Relaxed structures: LaAl2

In LaAl2, every Al atom was replaced by Mn, Fe or Ga. Each began in the structure of LaAl2, and the atoms and the lattice relaxed within its symmetry.

LaAl2 (Fd-3m), relaxed in r2SCAN+rVV10 (our DFT code):
{"group": "Fd-3m", "origin": 2, "cell": {"a": 8.108}, "sites": [["Al", "16d", 0, 0, 0.5], ["La", "8a", 0.125, 0.125, 0.125]]}

LaAl2 (Fd-3m), relaxed in mBEEF (VASP):
{"group": "Fd-3m", "origin": 2, "cell": {"a": 8.076}, "sites": [["Al", "16d", 0, 0, 0.5], ["La", "8a", 0.125, 0.125, 0.125]]}

LaAl2 (Fd-3m), relaxed in HISS (our DFT code):
{"group": "Fd-3m", "origin": 2, "cell": {"a": 8.147}, "sites": [["Al", "16d", 0, 0, 0.5], ["La", "8a", 0.125, 0.125, 0.125]]}

LaAl2 (Fd-3m), relaxed in vdW-DF (SIESTA):
{"group": "Fd-3m", "origin": 2, "cell": {"a": 8.283}, "sites": [["Al", "16d", 0, 0, 0.5], ["La", "8a", 0.125, 0.125, 0.125]]}

LaMn2 (Fd-3m), spin-polarized, not the ground state, relaxed in r2SCAN+rVV10 (our DFT code):
{"group": "Fd-3m", "origin": 2, "cell": {"a": 7.946}, "sites": [["La", "8a", 0.125, 0.125, 0.125], ["Mn", "16d", 0, 0, 0.5]]}

LaMn2 (Fd-3m), spin-polarized, not the ground state, relaxed in mBEEF (VASP):
{"group": "Fd-3m", "origin": 2, "cell": {"a": 8.058}, "sites": [["La", "8a", 0.125, 0.125, 0.125], ["Mn", "16d", 0, 0, 0.5]]}

LaMn2 (Fd-3m), spin-polarized, not the ground state, relaxed in HISS (our DFT code) (doubtful):
{"group": "Fd-3m", "origin": 2, "cell": {"a": 8.647}, "sites": [["La", "8b", 0.125, 0.125, 0.625], ["Mn", "16c", 0, 0, 0]]}

LaMn2 (Fd-3m), spin-polarized, not the ground state, relaxed in HSE06 (our DFT code) (doubtful):
{"group": "Fd-3m", "origin": 2, "cell": {"a": 8.533}, "sites": [["La", "8a", 0.125, 0.125, 0.125], ["Mn", "16d", 0, 0, 0.5]]}

LaMn2 (Fd-3m), spin-polarized, not the ground state, relaxed in vdW-DF (SIESTA):
{"group": "Fd-3m", "origin": 2, "cell": {"a": 7.917}, "sites": [["La", "8b", 0.125, 0.125, 0.625], ["Mn", "16c", 0, 0, 0]]}

LaFe2 (Fd-3m), spin-polarized, relaxed in r2SCAN+rVV10 (our DFT code):
{"group": "Fd-3m", "origin": 2, "cell": {"a": 7.51}, "sites": [["Fe", "16d", 0, 0, 0.5], ["La", "8a", 0.125, 0.125, 0.125]]}

LaFe2 (Fd-3m), spin-polarized, relaxed in mBEEF (VASP):
{"group": "Fd-3m", "origin": 2, "cell": {"a": 7.47}, "sites": [["Fe", "16d", 0, 0, 0.5], ["La", "8a", 0.125, 0.125, 0.125]]}

LaFe2 (Fd-3m), spin-polarized, relaxed in HSE06 (our DFT code):
{"group": "Fd-3m", "origin": 2, "cell": {"a": 7.752}, "sites": [["Fe", "16d", 0, 0, 0.5], ["La", "8a", 0.125, 0.125, 0.125]]}

LaGa2 (Fd-3m), relaxed in r2SCAN (our DFT code):
{"group": "Fd-3m", "origin": 2, "cell": {"a": 8.039}, "sites": [["Ga", "16d", 0, 0, 0.5], ["La", "8a", 0.125, 0.125, 0.125]]}

LaGa2 (Fd-3m), relaxed in PBEsol (our DFT code):
{"group": "Fd-3m", "origin": 2, "cell": {"a": 7.95}, "sites": [["Ga", "16d", 0, 0, 0.5], ["La", "8a", 0.125, 0.125, 0.125]]}

LaGa2 (Fd-3m), relaxed in r2SCAN+rVV10 (our DFT code):
{"group": "Fd-3m", "origin": 2, "cell": {"a": 8.001}, "sites": [["Ga", "16d", 0, 0, 0.5], ["La", "8a", 0.125, 0.125, 0.125]]}

LaGa2 (Fd-3m), relaxed in mBEEF (VASP):
{"group": "Fd-3m", "origin": 2, "cell": {"a": 7.913}, "sites": [["Ga", "16d", 0, 0, 0.5], ["La", "8a", 0.125, 0.125, 0.125]]}

LaGa2 (Fd-3m), relaxed in HSE06 (our DFT code):
{"group": "Fd-3m", "origin": 2, "cell": {"a": 8.063}, "sites": [["Ga", "16c", 0, 0, 0], ["La", "8b", 0.125, 0.125, 0.625]]}

LaMn2 (Fd-3m), held on the lattice of LaAl2, spin-polarized, relaxed in r2SCAN (our DFT code):
{"group": "Fd-3m", "origin": 2, "cell": {"a": 8.131}, "sites": [["La", "8a", 0.125, 0.125, 0.125], ["Mn", "16d", 0, 0, 0.5]]}

LaMn2 (Fd-3m), held on the lattice of LaAl2, spin-polarized, relaxed in PBEsol (our DFT code):
{"group": "Fd-3m", "origin": 2, "cell": {"a": 8.059}, "sites": [["La", "8a", 0.125, 0.125, 0.125], ["Mn", "16d", 0, 0, 0.5]]}

LaMn2 (Fd-3m), held on the lattice of LaAl2, spin-polarized, relaxed in r2SCAN+rVV10 (our DFT code):
{"group": "Fd-3m", "origin": 2, "cell": {"a": 8.108}, "sites": [["La", "8b", 0.125, 0.125, 0.625], ["Mn", "16c", 0, 0, 0]]}

LaMn2 (Fd-3m), held on the lattice of LaAl2, spin-polarized, relaxed in mBEEF (VASP):
{"group": "Fd-3m", "origin": 2, "cell": {"a": 8.076}, "sites": [["La", "8a", 0.125, 0.125, 0.125], ["Mn", "16d", 0, 0, 0.5]]}

LaMn2 (Fd-3m), held on the lattice of LaAl2, spin-polarized, relaxed in HSE06 (our DFT code):
{"group": "Fd-3m", "origin": 2, "cell": {"a": 8.147}, "sites": [["La", "8a", 0.125, 0.125, 0.125], ["Mn", "16d", 0, 0, 0.5]]}
